Relaxed structures: Sc2InAlN4

Biaxial strain was applied to Sc2InAlN4 in the (001) plane. Positive strain is tensile. The atoms and the rest of the lattice relaxed, so that the only stress is the imposed one.

Sc2InAlN4 (P4mm), +0.75% biaxial strain in the (001) plane, relaxed in HSE06 (VASP):
{"group": "P4mm", "cell": {"a": 3.186, "c": 8.763}, "sites": [["Al", "1b", 0.5, 0.5, 0.7529], ["In", "1a", 0, 0, 0.5062], ["N", "1a", 0, 0, 0.2442], ["N", "1a", 0, 0, 0.7535], ["N", "1b", 0.5, 0.5, 0.5193], ["N", "1b", 0.5, 0.5, 0.9887], ["Sc", "1a", 0, 0, 0.9889], ["Sc", "1b", 0.5, 0.5, 0.2462]]}

Sc2InAlN4 (P4mm), +0.75% biaxial strain in the (001) plane, relaxed in PBEsol (Quantum ESPRESSO):
{"group": "P4mm", "cell": {"a": 3.174, "c": 8.753}, "sites": [["Al", "1b", 0.5, 0.5, 0.7537], ["In", "1a", 0, 0, 0.5048], ["N", "1a", 0, 0, 0.2425], ["N", "1a", 0, 0, 0.7541], ["N", "1b", 0.5, 0.5, 0.519], ["N", "1b", 0.5, 0.5, 0.9905], ["Sc", "1a", 0, 0, 0.9902], ["Sc", "1b", 0.5, 0.5, 0.2452]]}

Sc2InAlN4 (P4mm), +0.75% biaxial strain in the (001) plane, relaxed in r2SCAN (VASP):
{"group": "P4mm", "cell": {"a": 3.196, "c": 8.79}, "sites": [["Al", "1b", 0.5, 0.5, 0.7532], ["In", "1a", 0, 0, 0.5059], ["N", "1a", 0, 0, 0.2439], ["N", "1a", 0, 0, 0.7537], ["N", "1b", 0.5, 0.5, 0.5203], ["N", "1b", 0.5, 0.5, 0.9883], ["Sc", "1a", 0, 0, 0.989], ["Sc", "1b", 0.5, 0.5, 0.2457]]}

Sc2InAlN4 (P4mm), +1.5% biaxial strain in the (001) plane, relaxed in HSE06 (VASP):
{"group": "P4mm", "cell": {"a": 3.209, "c": 8.715}, "sites": [["Al", "1b", 0.5, 0.5, 0.7529], ["In", "1a", 0, 0, 0.506], ["N", "1a", 0, 0, 0.2444], ["N", "1a", 0, 0, 0.7533], ["N", "1b", 0.5, 0.5, 0.5192], ["N", "1b", 0.5, 0.5, 0.9886], ["Sc", "1a", 0, 0, 0.989], ["Sc", "1b", 0.5, 0.5, 0.2467]]}

Sc2InAlN4 (P4mm), +1.5% biaxial strain in the (001) plane, relaxed in PBEsol (Quantum ESPRESSO):
{"group": "P4mm", "cell": {"a": 3.198, "c": 8.706}, "sites": [["Al", "1b", 0.5, 0.5, 0.7537], ["In", "1a", 0, 0, 0.5046], ["N", "1a", 0, 0, 0.2427], ["N", "1a", 0, 0, 0.7538], ["N", "1b", 0.5, 0.5, 0.5188], ["N", "1b", 0.5, 0.5, 0.9903], ["Sc", "1a", 0, 0, 0.9903], ["Sc", "1b", 0.5, 0.5, 0.2457]]}

Sc2InAlN4 (P4mm), +1.5% biaxial strain in the (001) plane, relaxed in r2SCAN (VASP):
{"group": "P4mm", "cell": {"a": 3.22, "c": 8.742}, "sites": [["Al", "1b", 0.5, 0.5, 0.7532], ["In", "1a", 0, 0, 0.5057], ["N", "1a", 0, 0, 0.2441], ["N", "1a", 0, 0, 0.7534], ["N", "1b", 0.5, 0.5, 0.5201], ["N", "1b", 0.5, 0.5, 0.9881], ["Sc", "1a", 0, 0, 0.9891], ["Sc", "1b", 0.5, 0.5, 0.2462]]}

Sc2InAlN4 (P4mm), +2.25% biaxial strain in the (001) plane, relaxed in HSE06 (VASP):
{"group": "P4mm", "cell": {"a": 3.233, "c": 8.668}, "sites": [["Al", "1b", 0.5, 0.5, 0.7529], ["In", "1a", 0, 0, 0.5058], ["N", "1a", 0, 0, 0.2446], ["N", "1a", 0, 0, 0.7531], ["N", "1b", 0.5, 0.5, 0.519], ["N", "1b", 0.5, 0.5, 0.9884], ["Sc", "1a", 0, 0, 0.9892], ["Sc", "1b", 0.5, 0.5, 0.2471]]}

Sc2InAlN4 (P4mm), +2.25% biaxial strain in the (001) plane, relaxed in PBEsol (Quantum ESPRESSO):
{"group": "P4mm", "cell": {"a": 3.222, "c": 8.66}, "sites": [["Al", "1b", 0.5, 0.5, 0.7537], ["In", "1a", 0, 0, 0.5045], ["N", "1a", 0, 0, 0.243], ["N", "1a", 0, 0, 0.7535], ["N", "1b", 0.5, 0.5, 0.5187], ["N", "1b", 0.5, 0.5, 0.9901], ["Sc", "1a", 0, 0, 0.9904], ["Sc", "1b", 0.5, 0.5, 0.2462]]}

Sc2InAlN4 (P4mm), +2.25% biaxial strain in the (001) plane, relaxed in r2SCAN (VASP):
{"group": "P4mm", "cell": {"a": 3.244, "c": 8.696}, "sites": [["Al", "1b", 0.5, 0.5, 0.7532], ["In", "1a", 0, 0, 0.5055], ["N", "1a", 0, 0, 0.2443], ["N", "1a", 0, 0, 0.7532], ["N", "1b", 0.5, 0.5, 0.5199], ["N", "1b", 0.5, 0.5, 0.9879], ["Sc", "1a", 0, 0, 0.9892], ["Sc", "1b", 0.5, 0.5, 0.2467]]}

Sc2InAlN4 (P4mm), +2.25% biaxial strain in the (001) plane, other dimensions held, relaxed in HSE06 (VASP):
{"group": "P4mm", "cell": {"a": 3.233, "c": 8.814}, "sites": [["Al", "1b", 0.5, 0.5, 0.7529], ["In", "1a", 0, 0, 0.5069], ["N", "1a", 0, 0, 0.2443], ["N", "1a", 0, 0, 0.7536], ["N", "1b", 0.5, 0.5, 0.5202], ["N", "1b", 0.5, 0.5, 0.9883], ["Sc", "1a", 0, 0, 0.9882], ["Sc", "1b", 0.5, 0.5, 0.2457]]}

Sc2InAlN4 (P4mm), +2.25% biaxial strain in the (001) plane, other dimensions held, relaxed in PBEsol (Quantum ESPRESSO):
{"group": "P4mm", "cell": {"a": 3.222, "c": 8.802}, "sites": [["Al", "1b", 0.5, 0.5, 0.7537], ["In", "1a", 0, 0, 0.5054], ["N", "1a", 0, 0, 0.2425], ["N", "1a", 0, 0, 0.7542], ["N", "1b", 0.5, 0.5, 0.5199], ["N", "1b", 0.5, 0.5, 0.9901], ["Sc", "1a", 0, 0, 0.9896], ["Sc", "1b", 0.5, 0.5, 0.2445]]}

Sc2InAlN4 (P4mm), +2.25% biaxial strain in the (001) plane, other dimensions held, relaxed in r2SCAN (VASP):
{"group": "P4mm", "cell": {"a": 3.244, "c": 8.84}, "sites": [["Al", "1b", 0.5, 0.5, 0.7532], ["In", "1a", 0, 0, 0.5065], ["N", "1a", 0, 0, 0.244], ["N", "1a", 0, 0, 0.7538], ["N", "1b", 0.5, 0.5, 0.5213], ["N", "1b", 0.5, 0.5, 0.9878], ["Sc", "1a", 0, 0, 0.9882], ["Sc", "1b", 0.5, 0.5, 0.2451]]}
